Relaxed structures: NiP2O6

One point defect at a time was put into NiP2O6: P vacancy (site 1 of 2); Ni vacancy (site 2 of 2). The perfect cell has 36 atoms. Its lattice was held, and the atoms relaxed.

NiP2O6 (C2/c), spin-polarized, relaxed in r2SCAN (VASP):
{"group": "C2/c", "cell": {"a": 11.589, "b": 8.204, "c": 9.84, "beta": 118.47}, "sites": [["Ni", "4c", 0.25, 0.25, 0], ["Ni", "4e", 0, 0.4426, 0.75], ["O", "8f", 0.0341, 0.3831, 0.4055], ["O", "8f", 0.0486, 0.2578, 0.9163], ["O", "8f", 0.0755, 0.1095, 0.1526], ["O", "8f", 0.1461, 0.1447, 0.5674], ["O", "8f", 0.1996, 0.415, 0.8222], ["O", "8f", 0.2348, 0.0757, 0.8513], ["P", "8f", 0.0107, 0.2397, 0.477], ["P", "8f", 0.1977, 0.0079, 0.6983]]}

NiP2O6 (C2/c), spin-polarized, relaxed in PBEsol (VASP):
{"group": "C2/c", "cell": {"a": 11.576, "b": 8.193, "c": 9.835, "beta": 118.36}, "sites": [["Ni", "4c", 0.25, 0.25, 0], ["Ni", "4e", 0, 0.441, 0.75], ["O", "8f", 0.0329, 0.3861, 0.4045], ["O", "8f", 0.0495, 0.2571, 0.9144], ["O", "8f", 0.0756, 0.1088, 0.153], ["O", "8f", 0.1474, 0.1474, 0.5671], ["O", "8f", 0.1982, 0.4142, 0.8233], ["O", "8f", 0.2373, 0.0762, 0.8533], ["P", "8f", 0.0099, 0.2412, 0.4768], ["P", "8f", 0.1988, 0.0091, 0.6983]]}

A neutral Ni vacancy (site 2 of 2) in NiP2O6 (C2/c), 36-atom cell, spin-polarized, relaxed in r2SCAN (VASP):
{"group": "P-1", "cell": {"a": 7.099, "b": 7.099, "c": 9.637, "alpha": 98.77, "beta": 109.84, "gamma": 109.41}, "sites": [["Ni", "1b", 0, 0, 0.5], ["Ni", "2i", 0.2007, 0.4492, 0.7467], ["O", "2i", 0.0533, 0.6352, 0.7721], ["O", "2i", 0.0744, 0.1072, 0.345], ["O", "2i", 0.0992, 0.7694, 0.4368], ["O", "2i", 0.1377, 0.3166, 0.8977], ["O", "2i", 0.1734, 0.2063, 0.1415], ["O", "2i", 0.2228, 0.0072, 0.9322], ["O", "2i", 0.2732, 0.1992, 0.6649], ["O", "2i", 0.2796, 0.559, 0.5865], ["O", "2i", 0.324, 0.6755, 0.1529], ["O", "2i", 0.4502, 0.9503, 0.6768], ["O", "2i", 0.4578, 0.7629, 0.4459], ["O", "2i", 0.4918, 0.6421, 0.9023], ["P", "2i", 0.0097, 0.8234, 0.7948], ["P", "2i", 0.2665, 0.2411, 0.0154], ["P", "2i", 0.3031, 0.7448, 0.5322], ["P", "2i", 0.4984, 0.1917, 0.6988]]}

A neutral Ni vacancy (site 2 of 2) in NiP2O6 (C2/c), 36-atom cell, spin-polarized, relaxed in PBEsol (VASP):
{"group": "P-1", "cell": {"a": 7.091, "b": 7.091, "c": 9.64, "alpha": 98.68, "beta": 109.88, "gamma": 109.42}, "sites": [["Ni", "1b", 0, 0, 0.5], ["Ni", "2i", 0.2016, 0.4485, 0.7449], ["O", "2i", 0.056, 0.6364, 0.7664], ["O", "2i", 0.078, 0.1029, 0.3464], ["O", "2i", 0.0962, 0.7671, 0.4375], ["O", "2i", 0.1346, 0.3188, 0.8963], ["O", "2i", 0.1755, 0.2114, 0.144], ["O", "2i", 0.2239, 0.0082, 0.9331], ["O", "2i", 0.2699, 0.2003, 0.665], ["O", "2i", 0.2843, 0.5556, 0.5865], ["O", "2i", 0.3215, 0.6699, 0.1534], ["O", "2i", 0.4475, 0.9497, 0.6812], ["O", "2i", 0.4635, 0.7704, 0.4499], ["O", "2i", 0.488, 0.6415, 0.9029], ["P", "2i", 0.0107, 0.8252, 0.7933], ["P", "2i", 0.2676, 0.2451, 0.0157], ["P", "2i", 0.304, 0.7451, 0.5342], ["P", "2i", 0.4977, 0.1928, 0.6992]]}
